Relaxed structures: CdZn6Se3Te4

In CdZn6Se3Te4, every Zn atom was replaced by Mg or Hg. Each began in the structure of CdZn6Se3Te4, and the atoms and the lattice relaxed within its symmetry.

CdZn6Se3Te4 (R3m), relaxed in LDA (CP2K):
{"group": "R3m", "cell": {"a": 4.167, "c": 71.826}, "sites": [["Cd", "3a", 0, 0, 0.0678], ["Se", "3a", 0, 0, 0.3162], ["Se", "3a", 0, 0, 0.6061], ["Se", "3a", 0, 0, 0.896], ["Te", "3a", 0, 0, 0.0295], ["Te", "3a", 0, 0, 0.1834], ["Te", "3a", 0, 0, 0.4676], ["Te", "3a", 0, 0, 0.7521], ["Zn", "3a", 0, 0, 0.2197], ["Zn", "3a", 0, 0, 0.3499], ["Zn", "3a", 0, 0, 0.5038], ["Zn", "3a", 0, 0, 0.6399], ["Zn", "3a", 0, 0, 0.7881], ["Zn", "3a", 0, 0, 0.9298]]}

CdMg6Se3Te4 (R3m), relaxed in PBEsol (VASP):
{"group": "R3m", "cell": {"a": 4.407, "c": 75.614}, "sites": [["Cd", "3a", 0, 0, 0.0681], ["Mg", "3a", 0, 0, 0.2204], ["Mg", "3a", 0, 0, 0.3508], ["Mg", "3a", 0, 0, 0.5032], ["Mg", "3a", 0, 0, 0.6407], ["Mg", "3a", 0, 0, 0.786], ["Mg", "3a", 0, 0, 0.9305], ["Se", "3a", 0, 0, 0.3168], ["Se", "3a", 0, 0, 0.6067], ["Se", "3a", 0, 0, 0.8965], ["Te", "3a", 0, 0, 0.0311], ["Te", "3a", 0, 0, 0.1836], ["Te", "3a", 0, 0, 0.4664], ["Te", "3a", 0, 0, 0.7492]]}

CdMg6Se3Te4 (R3m), relaxed in LDA (CP2K):
{"group": "R3m", "cell": {"a": 4.394, "c": 75.303}, "sites": [["Cd", "3a", 0, 0, 0.0682], ["Mg", "3a", 0, 0, 0.2203], ["Mg", "3a", 0, 0, 0.3511], ["Mg", "3a", 0, 0, 0.5031], ["Mg", "3a", 0, 0, 0.6409], ["Mg", "3a", 0, 0, 0.7858], ["Mg", "3a", 0, 0, 0.9305], ["Se", "3a", 0, 0, 0.3171], ["Se", "3a", 0, 0, 0.6068], ["Se", "3a", 0, 0, 0.8964], ["Te", "3a", 0, 0, 0.0313], ["Te", "3a", 0, 0, 0.1834], ["Te", "3a", 0, 0, 0.4662], ["Te", "3a", 0, 0, 0.749]]}

CdHg6Se3Te4 (R3m), relaxed in PBEsol (VASP):
{"group": "R3m", "cell": {"a": 4.495, "c": 77.027}, "sites": [["Cd", "3a", 0, 0, 0.0691], ["Hg", "3a", 0, 0, 0.2187], ["Hg", "3a", 0, 0, 0.3528], ["Hg", "3a", 0, 0, 0.5019], ["Hg", "3a", 0, 0, 0.6417], ["Hg", "3a", 0, 0, 0.7854], ["Hg", "3a", 0, 0, 0.9303], ["Se", "3a", 0, 0, 0.3183], ["Se", "3a", 0, 0, 0.607], ["Se", "3a", 0, 0, 0.8956], ["Te", "3a", 0, 0, 0.0327], ["Te", "3a", 0, 0, 0.182], ["Te", "3a", 0, 0, 0.4655], ["Te", "3a", 0, 0, 0.749]]}

CdHg6Se3Te4 (R3m), relaxed in LDA (CP2K):
{"group": "R3m", "cell": {"a": 4.458, "c": 76.416}, "sites": [["Cd", "3a", 0, 0, 0.9311], ["Hg", "3a", 0, 0, 0.0695], ["Hg", "3a", 0, 0, 0.2147], ["Hg", "3a", 0, 0, 0.3583], ["Hg", "3a", 0, 0, 0.4979], ["Hg", "3a", 0, 0, 0.6476], ["Hg", "3a", 0, 0, 0.7809], ["Se", "3a", 0, 0, 0.1042], ["Se", "3a", 0, 0, 0.393], ["Se", "3a", 0, 0, 0.6819], ["Te", "3a", 0, 0, 0.2511], ["Te", "3a", 0, 0, 0.5344], ["Te", "3a", 0, 0, 0.8177], ["Te", "3a", 0, 0, 0.9675]]}
